Computed properties of La2PdZn (Amm2)

La2PdZn was modelled from La2PdCu (Amm2) by replacing Cu by Zn.

How was it computed?
Structure relaxed by r2SCAN in our DFT code. Relaxed separately: PBEsol (our DFT code).

Computing times, on virtual CPUs of a shared AMD EPYC server
Method | k-points | One run
r2SCAN (our DFT code) | 9×11×11 | 1.9 min on 1 CPU
PBEsol (our DFT code) | 9×11×11 | 75 s on 1 CPU
mBEEF (VASP) | 9×11×11 | not given
HSE06 (our DFT code) | 7×9×9 | 82 s on 6 CPUs
HSEsol (our DFT code) | 7×9×9 | 72 s on 6 CPUs
One run is the wall time to compute the 4-atom cell from scratch, at fixed geometry with those k-points, plus any analysis of its bands, orbitals and charges, which differs between methods.

The plasma energy is the unscreened one, from the bands' slopes on the Fermi surface, which was sampled on a fine grid of its own, and not on the k-mesh. It is not the plasmon's energy, which is shifted by transitions between bands. Among metals that have been measured, Drude fits to optical data mostly come within 10% of such values for simple and noble metals. They are up to about 40% lower for transition metals and their compounds, and lower still for strongly correlated ones. The mean over directions is a root mean square. The resistivity is only the part that phonons cause in a perfect, ordered crystal, by the Boltzmann equation with harmonic phonons and no thermal expansion. In tests, half of 74 compounds measured 1.1 to 2 times r2SCAN's value, or 1.2 to 2.1 times PBEsol's, in part from their defects. A quarter measured more, carbides often several times as much, and a few about a third less than was computed. With a mean free path under about 3 nm a real metal's resistivity begins to saturate. That is left out, and may be why PBEsol puts titanium's and vanadium's about 25% high. Vanadium's is 60% high in r2SCAN, which makes its coupling too strong. The mean over directions is the inverse of the mean conductivity, and is near a polycrystal's value.

Where are the atoms?
The crystal is orthorhombic (Amm2). Its primitive cell in extended XYZ format, in Å:
4
Lattice="4.629 0 0 0 2.0096 5.731 0 -2.0096 5.731" pbc="T T T"
Zn 2.314 0 5.004
Pd 0 0 3.382
La 0 0 11.438
La 2.314 0 8.31

What is known of its stability?
At 0 K, r2SCAN finds no imaginary vibration in a supercell of 192 atoms.

What does the calculation predict?
Formation energy (eV/atom): r2SCAN gives −0.558, PBEsol gives −0.492
Volume per atom (Å³): r2SCAN gives 26.66, PBEsol gives 25.31
Resistivity from phonons at 300 K (mean over directions), in μΩ cm: r2SCAN gives 112.7
Drude plasma energy (mean over directions), in eV: r2SCAN gives 2.92, PBEsol gives 2.66

It has no band gap in r2SCAN. It has none in HSE06 or HSEsol either.